Au8CdInSb6 (Immm)

This crystal was built from Au4InSb3 (Cmmm) by replacing 50% of the In by Cd in an ordered pattern.

r2SCAN: meta-GGA DFT (VASP), gave the structure
PBEsol: plane-wave DFT (VASP), relaxed for itself
PET-OMat-S: machine-learned potential, relaxed for itself

Computing times, on virtual CPUs of a shared Intel Xeon server
Method | k-points | One run
r2SCAN (VASP) | 5×5×5 | not given
r2SCAN (GPAW) | 5×5×5 | 34 min on 8 CPUs
PBEsol (VASP) | 5×5×5 | not given
PET-OMat-S | n/a | under 1 s on 1 CPU
One run is the wall time to compute the 16-atom cell from scratch, at fixed geometry with those k-points, plus any analysis of its bands, orbitals and charges, which differs between methods.

The density of states is a broadened average over interpolated bands, and can be 20% or more from the value at the Fermi level itself.

Property | Method and value
Formation energy (eV/atom) | r2SCAN gives −0.058, PBEsol gives −0.056, PET-OMat-S gives −0.061
Volume per atom (Å³) | r2SCAN gives 22.93, PBEsol gives 22.34, PET-OMat-S gives 23.66
Bulk modulus (GPa) | PET-OMat-S gives 70
Density of states within 0.4 eV of E_F (states/eV per atom) | r2SCAN gives 0.43, PBEsol gives 0.44

It has no band gap in r2SCAN, and the states at the Fermi level are mainly Sb p and Au d.

At 0 K, PET-OMat-S finds no imaginary vibration at the zone centre.

The crystal is orthorhombic, Immm (No. 71), with a = 7.867 Å, b = 8.184 Å, c = 11.397 Å. Its sites are Cd 2b (1/2, 0, 0); In 2c (0, 0, 1/2); Sb 2a (0, 0, 0), 2d (0, 1/2, 0), 8k (1/4, 1/4, 1/4); Au 8n (0.251, 0.250, 0), 4j (0, 1/2, 0.2489), 4i (0, 0, 0.2485).